Relaxed structures: W2MoAl

In W2MoAl, every Mo atom was replaced by Ti, Nb or Ta. Each began in the structure of W2MoAl, and the atoms and the lattice relaxed within its symmetry.

W2MoAl (P42/mmc), relaxed in LDA+SOC (VASP):
{"group": "P4_2/mmc", "cell": {"a": 4.932, "c": 4.872}, "sites": [["Al", "2c", 0, 0.5, 0], ["Mo", "2f", 0.5, 0.5, 0.25], ["W", "4j", 0, 0.2497, 0.5]]}

W2MoAl (P42/mmc), relaxed in TM (VASP):
{"group": "P4_2/mmc", "cell": {"a": 4.983, "c": 4.911}, "sites": [["Al", "2c", 0, 0.5, 0], ["Mo", "2f", 0.5, 0.5, 0.25], ["W", "4j", 0, 0.2496, 0.5]]}

W2TiAl (P42/mmc), relaxed in PBEsol (our DFT code):
{"group": "P4_2/mmc", "cell": {"a": 5.017, "c": 4.863}, "sites": [["Al", "2c", 0, 0.5, 0], ["Ti", "2f", 0.5, 0.5, 0.25], ["W", "4j", 0, 0.2497, 0.5]]}

W2TiAl (P42/mmc), relaxed in TM (VASP):
{"group": "P4_2/mmc", "cell": {"a": 5.036, "c": 4.881}, "sites": [["Al", "2c", 0, 0.5, 0], ["Ti", "2f", 0.5, 0.5, 0.25], ["W", "4j", 0, 0.2499, 0.5]]}

W2NbAl (P42/mmc), relaxed in PBEsol (our DFT code):
{"group": "P4_2/mmc", "cell": {"a": 5.035, "c": 4.954}, "sites": [["Al", "2c", 0, 0.5, 0], ["Nb", "2f", 0.5, 0.5, 0.25], ["W", "4j", 0, 0.2499, 0.5]]}

W2NbAl (P42/mmc), relaxed in TM (VASP):
{"group": "P4_2/mmc", "cell": {"a": 5.052, "c": 4.964}, "sites": [["Al", "2c", 0, 0.5, 0], ["Nb", "2f", 0.5, 0.5, 0.25], ["W", "4j", 0, 0.2501, 0.5]]}

W2TaAl (P42/mmc), relaxed in PBEsol (our DFT code):
{"group": "P4_2/mmc", "cell": {"a": 5.016, "c": 5.004}, "sites": [["Al", "2c", 0, 0.5, 0], ["Ta", "2f", 0.5, 0.5, 0.25], ["W", "4j", 0, 0.2506, 0.5]]}

W2TaAl (P42/mmc), relaxed in LDA+SOC (VASP):
{"group": "P4_2/mmc", "cell": {"a": 4.982, "c": 4.977}, "sites": [["Al", "2c", 0, 0.5, 0], ["Ta", "2f", 0.5, 0.5, 0.25], ["W", "4j", 0, 0.2508, 0.5]]}

W2TaAl (P42/mmc), relaxed in TM (VASP):
{"group": "P4_2/mmc", "cell": {"a": 5.032, "c": 5.014}, "sites": [["Al", "2c", 0, 0.5, 0], ["Ta", "2f", 0.5, 0.5, 0.25], ["W", "4j", 0, 0.2508, 0.5]]}
